Computed properties of AlNbSb2Cl2 (P2/m)

AlNbSb2Cl2 was modelled from AlNbAs2Br2 (P2/m; itself made from SnSe2 by substitution) by replacing Br by Cl, then replacing As by Sb.

How was it computed?
Structure relaxed by PBE+D3(BJ) in the program VASP.

Computing times, on virtual CPUs of a shared server
Method | k-points | One run
PBE+D3(BJ) (VASP) | 6×12×6 | 3.9 min on 1 CPU
One run is the wall time to compute the 6-atom cell from scratch, at fixed geometry with those k-points, plus any analysis of its bands, orbitals and charges, which differs between methods.

A machine-learned potential finds that this structure, once disturbed, distorts and gains at least 32 meV per atom. The density of states is a broadened average over interpolated bands, and can be 20% or more from the value at the Fermi level itself.

What does the calculation predict?
Property | PBE+D3(BJ)
Formation energy (eV/atom) | −0.385
Volume per atom (Å³) | 23.12
Density of states at E_F (states/eV per atom) | 0.61

It has no band gap in PBE+D3(BJ), and the states at the Fermi level are mainly Nb d.

Where are the atoms?
The crystal is monoclinic (P2/m). Its primitive cell in extended XYZ format, in Å:
6
Lattice="6.4293 0 -0.2919 0 3.0954 0 -0.3058 0 6.9838" pbc="T T T"
Al 0 0 0
Sb 1.657 1.548 5.676
Sb 4.467 1.548 1.016
Cl 4.769 0 4.496
Cl 1.355 0 2.196
Nb -0.153 1.548 3.492